Ba2Te2SeS3 (Fmm2)

This crystal was built from BaTeSe2 (Pm) by replacing 75% of the Se by S in an ordered pattern.

Method
Our DFT code relaxed the cell in r2SCAN, with our DFT code's soft PAW datasets, plane waves to 500 eV, Gaussian smearing of 0.1 eV. That geometry also served for RPA@r2SCAN (VASP). A copy was also relaxed with the hybrid HSE06 (our DFT code) and PBEsol (our DFT code).

Computing times, on virtual CPUs of a shared AMD EPYC server
Method | k-points | One run
r2SCAN (our DFT code) | 7×7×7 | 3 min on 1 CPU
PBEsol (our DFT code) | 7×7×7 | 98 s on 1 CPU
HSE06 (our DFT code) | 6×6×6 | 2.1 min on 8 CPUs
RPA@r2SCAN (VASP) | n/a | not given
One run is the wall time to compute the 8-atom cell from scratch, at fixed geometry with those k-points, plus any analysis of its bands, orbitals and charges, which differs between methods. The RPA's time for a cell covers about twenty starts of its program, on the primitive cell and several k-meshes, which count as one run.

The formation energy's elemental references include the S8 molecule. The RPA's numerical error is about 5 meV per atom in a crystal with a clear gap and 15 in one without, or at times three times that, so it doesn't resolve smaller differences. HSE06 tends to make a metal's bands too wide and its moments too large, so a GGA is often nearer to measurement. The density of states is a broadened average over interpolated bands, and can be 20% or more from the value at the Fermi level itself.

Structure
{"space_group": "Fmm2 (No. 42)", "abc_angstrom": [10.464, 10.534, 8.54], "angles": [90, 90, 90], "sites": [["S", "8b", 0.25, 0.25, 0.009], ["S", "4a", 0, 0, 0.5045], ["Se", "4a", 0, 0, 0.0027], ["Te", "8c", 0, 0.2555, 0.0755], ["Ba", "8d", 0.2466, 0, 0.2618]]}

Stability
At 0 K, r2SCAN finds it unstable, with imaginary vibration at the zone centre (down to 154i cm⁻¹).

Properties
Method | Formation energy (eV/atom) | Volume per atom (Å³) | Density of states within 0.4 eV of E_F (states/eV per atom)
r2SCAN | −1.224 | 29.42 | 0.16
HSE06 | −1.122 | 29.22 | 0.09
PBEsol | −1.101 | 28.02 | 0.18
RPA@r2SCAN | −1.232 | n/a | n/a

It has no band gap in r2SCAN, and the states at the Fermi level are mainly Te p and S p. It has none in HSE06 either.